Relaxed structures: BaMnRhP2

In BaMnRhP2, one Mn atom in 5 was replaced by Fe, Co or Re. All runs used one cell of 25 atoms, in which the atoms and the lattice relaxed.

BaMnRhP2 (I-4m2), relaxed in HSE06:
{"group": "I-4m2", "cell": {"a": 3.952, "c": 12.072}, "sites": [["Ba", "2a", 0, 0, 0], ["Mn", "2d", 0, 0.5, 0.75], ["P", "4e", 0, 0, 0.3399], ["Rh", "2c", 0, 0.5, 0.25]]}

BaMnRhP2 (I-4m2), relaxed in HSEsol:
{"group": "I-4m2", "cell": {"a": 3.918, "c": 11.939}, "sites": [["Ba", "2a", 0, 0, 0], ["Mn", "2d", 0, 0.5, 0.75], ["P", "4e", 0, 0, 0.3408], ["Rh", "2c", 0, 0.5, 0.25]]}

Fe substituting for Mn in BaMnRhP2 (I-4m2), 1 in 5, relaxed in r2SCAN:
{"group": "I-4", "cell": {"a": 8.784, "c": 12.399}, "sites": [["Ba", "2c", 0, 0.5, 0.25], ["Ba", "8g", 0.0995, 0.8008, 0.7493], ["Fe", "2b", 0, 0, 0.5], ["Mn", "8g", 0.0994, 0.3004, 0.0005], ["P", "4f", 0, 0.5, 0.5926], ["P", "8g", 0.1004, 0.7988, 0.408], ["P", "8g", 0.1006, 0.8003, 0.0927], ["Rh", "2a", 0, 0, 0], ["Rh", "8g", 0.0999, 0.2987, 0.5001]]}

Fe substituting for Mn in BaMnRhP2 (I-4m2), 1 in 5, relaxed in PBEsol:
{"group": "I-4", "cell": {"a": 8.722, "c": 12.146}, "sites": [["Ba", "2c", 0, 0.5, 0.25], ["Ba", "8g", 0.0996, 0.8007, 0.7494], ["Fe", "2b", 0, 0, 0.5], ["Mn", "8g", 0.0994, 0.3004, 0.0005], ["P", "4f", 0, 0.5, 0.5951], ["P", "8g", 0.1002, 0.7992, 0.4054], ["P", "8g", 0.1007, 0.8003, 0.0952], ["Rh", "2a", 0, 0, 0], ["Rh", "8g", 0.0999, 0.2988, 0.5001]]}

Fe substituting for Mn in BaMnRhP2 (I-4m2), 1 in 5, relaxed in HSE06:
{"group": "I-4", "cell": {"a": 8.799, "c": 12.143}, "sites": [["Ba", "2c", 0, 0.5, 0.25], ["Ba", "8g", 0.0994, 0.8014, 0.7491], ["Fe", "2b", 0, 0, 0.5], ["Mn", "8g", 0.0992, 0.3004, 0.0005], ["P", "4f", 0, 0.5, 0.5907], ["P", "8g", 0.1006, 0.8003, 0.0907], ["P", "8g", 0.1011, 0.7975, 0.41], ["Rh", "2a", 0, 0, 0], ["Rh", "8g", 0.0998, 0.2987, 0.5001]]}

Fe substituting for Mn in BaMnRhP2 (I-4m2), 1 in 5, relaxed in HSEsol:
{"group": "I-4", "cell": {"a": 8.725, "c": 12.014}, "sites": [["Ba", "2c", 0, 0.5, 0.25], ["Ba", "8g", 0.0994, 0.8013, 0.7492], ["Fe", "2b", 0, 0, 0.5], ["Mn", "8g", 0.0992, 0.3004, 0.0004], ["P", "4f", 0, 0.5, 0.5914], ["P", "8g", 0.1006, 0.8003, 0.0915], ["P", "8g", 0.101, 0.7978, 0.4091], ["Rh", "2a", 0, 0, 0], ["Rh", "8g", 0.0998, 0.2985, 0.5001]]}

Co substituting for Mn in BaMnRhP2 (I-4m2), 1 in 5, relaxed in r2SCAN:
{"group": "I-4", "cell": {"a": 8.762, "c": 12.46}, "sites": [["Ba", "2a", 0, 0, 0], ["Ba", "8g", 0.0992, 0.3016, 0.4987], ["Co", "2c", 0, 0.5, 0.25], ["Mn", "8g", 0.0981, 0.8008, 0.751], ["P", "4e", 0, 0, 0.3429], ["P", "8g", 0.1019, 0.301, 0.8432], ["P", "8g", 0.1021, 0.2946, 0.1572], ["Rh", "2d", 0, 0.5, 0.75], ["Rh", "8g", 0.0999, 0.7972, 0.2502]]}

Co substituting for Mn in BaMnRhP2 (I-4m2), 1 in 5, relaxed in PBEsol:
{"group": "I-4", "cell": {"a": 8.698, "c": 12.216}, "sites": [["Ba", "2c", 0, 0.5, 0.25], ["Ba", "8g", 0.0992, 0.8014, 0.7488], ["Co", "2b", 0, 0, 0.5], ["Mn", "8g", 0.0981, 0.3009, 0.0012], ["P", "4f", 0, 0.5, 0.5954], ["P", "8g", 0.1015, 0.7955, 0.4046], ["P", "8g", 0.1019, 0.801, 0.0956], ["Rh", "2a", 0, 0, 0], ["Rh", "8g", 0.1, 0.2973, 0.5003]]}

Co substituting for Mn in BaMnRhP2 (I-4m2), 1 in 5, relaxed in HSE06:
{"group": "I-4", "cell": {"a": 8.769, "c": 12.238}, "sites": [["Ba", "2c", 0, 0.5, 0.25], ["Ba", "8g", 0.099, 0.8021, 0.7485], ["Co", "2b", 0, 0, 0.5], ["Mn", "8g", 0.0977, 0.3008, 0.0009], ["P", "4f", 0, 0.5, 0.591], ["P", "8g", 0.102, 0.801, 0.0913], ["P", "8g", 0.1036, 0.7919, 0.4085], ["Rh", "2a", 0, 0, 0], ["Rh", "8g", 0.0996, 0.2966, 0.5]]}

Co substituting for Mn in BaMnRhP2 (I-4m2), 1 in 5, relaxed in HSEsol:
{"group": "I-4", "cell": {"a": 8.693, "c": 12.115}, "sites": [["Ba", "2c", 0, 0.5, 0.25], ["Ba", "8g", 0.099, 0.8021, 0.7486], ["Co", "2b", 0, 0, 0.5], ["Mn", "8g", 0.0976, 0.3009, 0.0009], ["P", "4f", 0, 0.5, 0.5918], ["P", "8g", 0.102, 0.801, 0.0921], ["P", "8g", 0.1033, 0.7924, 0.4077], ["Rh", "2a", 0, 0, 0], ["Rh", "8g", 0.0996, 0.2965, 0.5001]]}

Re substituting for Mn in BaMnRhP2 (I-4m2), 1 in 5, relaxed in r2SCAN:
{"group": "I-4", "cell": {"a": 8.867, "c": 12.347}, "sites": [["Ba", "2c", 0, 0.5, 0.25], ["Ba", "8g", 0.1001, 0.7998, 0.7509], ["Mn", "8g", 0.099, 0.2989, 0.9982], ["P", "4f", 0, 0.5, 0.5927], ["P", "8g", 0.0988, 0.7999, 0.0913], ["P", "8g", 0.1032, 0.7934, 0.4064], ["Re", "2b", 0, 0, 0.5], ["Rh", "2a", 0, 0, 0], ["Rh", "8g", 0.1005, 0.3024, 0.5002]]}

Re substituting for Mn in BaMnRhP2 (I-4m2), 1 in 5, relaxed in PBEsol:
{"group": "I-4", "cell": {"a": 8.808, "c": 12.085}, "sites": [["Ba", "2c", 0, 0.5, 0.25], ["Ba", "8g", 0.0999, 0.7997, 0.7507], ["Mn", "8g", 0.0992, 0.2989, 0.998], ["P", "4f", 0, 0.5, 0.5953], ["P", "8g", 0.0987, 0.7999, 0.094], ["P", "8g", 0.1035, 0.793, 0.4038], ["Re", "2b", 0, 0, 0.5], ["Rh", "2a", 0, 0, 0], ["Rh", "8g", 0.1005, 0.3026, 0.5002]]}

Re substituting for Mn in BaMnRhP2 (I-4m2), 1 in 5, relaxed in HSE06:
{"group": "I-4", "cell": {"a": 8.883, "c": 12.107}, "sites": [["Ba", "2c", 0, 0.5, 0.25], ["Ba", "8g", 0.1005, 0.7993, 0.7517], ["Mn", "8g", 0.0986, 0.299, 0.9981], ["P", "4f", 0, 0.5, 0.5907], ["P", "8g", 0.0992, 0.7995, 0.0883], ["P", "8g", 0.1033, 0.7925, 0.4072], ["Re", "2b", 0, 0, 0.5], ["Rh", "2a", 0, 0, 0], ["Rh", "8g", 0.1002, 0.3017, 0.5009]]}

Re substituting for Mn in BaMnRhP2 (I-4m2), 1 in 5, relaxed in HSEsol:
{"group": "I-4", "cell": {"a": 8.811, "c": 11.97}, "sites": [["Ba", "2c", 0, 0.5, 0.25], ["Ba", "8g", 0.1004, 0.7995, 0.7514], ["Mn", "8g", 0.0986, 0.299, 0.998], ["P", "4f", 0, 0.5, 0.5914], ["P", "8g", 0.0991, 0.7996, 0.0894], ["P", "8g", 0.1037, 0.7919, 0.4064], ["Re", "2b", 0, 0, 0.5], ["Rh", "2a", 0, 0, 0], ["Rh", "8g", 0.1003, 0.3017, 0.5006]]}
